Relaxed structures: ZnHgTe2

Biaxial strain was applied to ZnHgTe2 in the (001) plane. Positive strain is tensile. Indices refer to the conventional cell of the ordered crystal (P-4m2). The atoms and the rest of the lattice relaxed, so that the only stress is the imposed one.

ZnHgTe2 (P-4m2), +0.5% biaxial strain in the (001) plane, relaxed in PBEsol (Quantum ESPRESSO):
{"group": "P-4m2", "cell": {"a": 4.465, "c": 6.28}, "sites": [["Hg", "1c", 0.5, 0.5, 0.5], ["Te", "2g", 0, 0.5, 0.2283], ["Zn", "1a", 0, 0, 0]]}

ZnHgTe2 (P-4m2), +1% biaxial strain in the (001) plane, relaxed in PBEsol (Quantum ESPRESSO):
{"group": "P-4m2", "cell": {"a": 4.487, "c": 6.239}, "sites": [["Hg", "1c", 0.5, 0.5, 0.5], ["Te", "2g", 0, 0.5, 0.2282], ["Zn", "1a", 0, 0, 0]]}

ZnHgTe2 (P-4m2), +1.5% biaxial strain in the (001) plane, relaxed in PBEsol (Quantum ESPRESSO):
{"group": "P-4m2", "cell": {"a": 4.509, "c": 6.197}, "sites": [["Hg", "1c", 0.5, 0.5, 0.5], ["Te", "2g", 0, 0.5, 0.2281], ["Zn", "1a", 0, 0, 0]]}

ZnHgTe2 (P-4m2), +1.5% biaxial strain in the (001) plane, other dimensions held, relaxed in PBEsol (Quantum ESPRESSO):
{"group": "P-4m2", "cell": {"a": 4.509, "c": 6.319}, "sites": [["Hg", "1c", 0.5, 0.5, 0.5], ["Te", "2g", 0, 0.5, 0.2286], ["Zn", "1a", 0, 0, 0]]}
